Cubic K3ErI6 from first principles

The starting structure is that of K3PrI6 (Fm-3m), with Pr replaced by Er.

Structure relaxed by PBE in the program VASP. Also run on that structure: all-electron PBEsol (FLEUR). Relaxed separately: the machine-learned potential PET-OMat-S.

Computing times, on virtual CPUs of a shared server
Method | k-points | One run
PBE (VASP) | 5×5×5 | not given
PBEsol (FLEUR) | 5×5×5 | 57 min on 8 CPUs
HSE06 (VASP) | 3×3×3 | not given
PET-OMat-S | n/a | under 1 s on 1 CPU
One run is the wall time to compute the 10-atom cell from scratch, at fixed geometry with those k-points, plus any analysis of its bands, orbitals and charges, which differs between methods.

A machine-learned potential finds that this structure, once disturbed, distorts and gains at least 80 meV per atom. The density of states is a broadened average over interpolated bands, and can be 20% or more from the value at the Fermi level itself. PBE often misses the gap of magnetic compounds like this one. The formation energy's elemental references include the I2 molecule. PBE: The 4f electrons are frozen in the core as in Lu3+, so there are no 4f levels or moments; without U the 4f levels lie too near the Fermi level. PBEsol: The open 4f shell is treated as ordinary bands, which puts it at or too near the Fermi level, so gaps aren't realistic. The spins were started parallel, and another order may lie lower.

The crystal is cubic (Fm-3m). Its primitive cell in POSCAR format:
K3ErI6
1.0
0 6.3611 6.3611
6.3611 0 6.3611
6.3611 6.3611 0
K I Er
3 6 1
Direct
0.75 0.75 0.75
0.25 0.25 0.25
0.5 0.5 0.5
0.7631 0.2369 0.2369
0.2369 0.2369 0.7631
0.2369 0.7631 0.7631
0.2369 0.7631 0.2369
0.7631 0.2369 0.7631
0.7631 0.7631 0.2369
0 0 0

Method | Formation energy (eV/atom) | Spin moment per atom (μB) | Volume per atom (Å³) | Density of states at E_F (states/eV per atom)
PBE | −1.444 | 0.30 | 51.48 | 0.85
PET-OMat-S | −1.498 | n/a | 51.13 | n/a
PBEsol | n/a | 0.30 | n/a | 0.94

It has no band gap in PBE, and the states at the Fermi level are mainly Er f.

At 0 K, PET-OMat-S finds it unstable, with imaginary vibration at the zone centre (down to 49i cm⁻¹).